Relaxed structures: In4Ga2P3As3

In In4Ga2P3As3, a fraction x of the Ga atoms was replaced by Al. Every composition used one cell of 12 atoms with 2 of these sites, and the atoms and the lattice relaxed.

In4Ga2P3As3 (Cm), relaxed in PBE (VASP):
{"group": "Cm", "cell": {"a": 21.812, "b": 4.19, "c": 7.255, "beta": 109.39}, "sites": [["As", "2a", 0.0004, 0, 0.0015], ["As", "2a", 0.0059, 0.5, 0.5044], ["As", "2a", 0.1702, 0, 0.8238], ["Ga", "2a", 0.1285, 0.5, 0.6232], ["Ga", "2a", 0.2926, 0, 0.9554], ["In", "2a", 0.1282, 0, 0.1327], ["In", "2a", 0.2905, 0.5, 0.4605], ["In", "2a", 0.4537, 0.5, 0.2889], ["In", "2a", 0.4557, 0, 0.7866], ["P", "2a", 0.1659, 0.5, 0.3469], ["P", "2a", 0.3274, 0.5, 0.1494], ["P", "2a", 0.3311, 0, 0.6767]]}

In4Ga2P3As3 (Cm), relaxed in LDA (SIESTA):
{"group": "Cm", "cell": {"a": 21.42, "b": 4.117, "c": 7.123, "beta": 109.41}, "sites": [["As", "2a", 0.0005, 0, 0.0013], ["As", "2a", 0.0059, 0.5, 0.5041], ["As", "2a", 0.1702, 0, 0.8238], ["Ga", "2a", 0.1284, 0.5, 0.6242], ["Ga", "2a", 0.2927, 0, 0.9561], ["In", "2a", 0.1283, 0, 0.1321], ["In", "2a", 0.2904, 0.5, 0.4603], ["In", "2a", 0.4538, 0.5, 0.2891], ["In", "2a", 0.4557, 0, 0.7863], ["P", "2a", 0.1657, 0.5, 0.3467], ["P", "2a", 0.3273, 0.5, 0.1496], ["P", "2a", 0.331, 0, 0.6765]]}

In4AlGaP3As3 (Cm), relaxed in LDA (SIESTA):
{"group": "Cm", "cell": {"a": 21.41, "b": 4.118, "c": 7.122, "beta": 109.41}, "sites": [["Al", "2a", 0.2931, 0, 0.9578], ["As", "2a", 0.0004, 0, 0.0011], ["As", "2a", 0.0059, 0.5, 0.5036], ["As", "2a", 0.1705, 0, 0.8233], ["Ga", "2a", 0.1283, 0.5, 0.6241], ["In", "2a", 0.1283, 0, 0.1313], ["In", "2a", 0.2905, 0.5, 0.4609], ["In", "2a", 0.4537, 0.5, 0.289], ["In", "2a", 0.4558, 0, 0.786], ["P", "2a", 0.1656, 0.5, 0.3463], ["P", "2a", 0.327, 0.5, 0.1494], ["P", "2a", 0.331, 0, 0.6773]]}

In4Al2P3As3 (Cm), relaxed in PBE (VASP):
{"group": "Cm", "cell": {"a": 21.769, "b": 4.183, "c": 7.234, "beta": 109.37}, "sites": [["Al", "2a", 0.1285, 0.5, 0.6236], ["Al", "2a", 0.2929, 0, 0.957], ["As", "2a", 0.0005, 0, 0.0012], ["As", "2a", 0.0063, 0.5, 0.5046], ["As", "2a", 0.1706, 0, 0.8219], ["In", "2a", 0.1284, 0, 0.1313], ["In", "2a", 0.2903, 0.5, 0.461], ["In", "2a", 0.4536, 0.5, 0.2892], ["In", "2a", 0.4556, 0, 0.7862], ["P", "2a", 0.1655, 0.5, 0.3473], ["P", "2a", 0.3269, 0.5, 0.1481], ["P", "2a", 0.3309, 0, 0.6785]]}

In4Al2P3As3 (Cm), relaxed in LDA (SIESTA):
{"group": "Cm", "cell": {"a": 21.417, "b": 4.119, "c": 7.118, "beta": 109.38}, "sites": [["Al", "2a", 0.1282, 0.5, 0.6245], ["Al", "2a", 0.2929, 0, 0.9581], ["As", "2a", 0.0005, 0, 0.0011], ["As", "2a", 0.006, 0.5, 0.5039], ["As", "2a", 0.1705, 0, 0.8225], ["In", "2a", 0.1284, 0, 0.1308], ["In", "2a", 0.2904, 0.5, 0.4606], ["In", "2a", 0.4537, 0.5, 0.2893], ["In", "2a", 0.4556, 0, 0.7858], ["P", "2a", 0.1656, 0.5, 0.3464], ["P", "2a", 0.3272, 0.5, 0.1496], ["P", "2a", 0.3309, 0, 0.6774]]}
